Relaxed structures: Ni3Sn4

In Ni3Sn4, every Sn atom was replaced by Al or Fe. Each began in the structure of Ni3Sn4, and the atoms and the lattice relaxed within its symmetry.

Ni3Al4 (C2/m), held on the lattice of Ni3Sn4, relaxed in PBEsol:
{"group": "C2/m", "cell": {"a": 12.108, "b": 4.038, "c": 5.185, "beta": 105.27}, "sites": [["Al", "4i", 0.0961, 0.5, 0.2497], ["Al", "4i", 0.1726, 0, 0.8096], ["Ni", "2a", 0, 0, 0], ["Ni", "4i", 0.2139, 0, 0.3362]]}
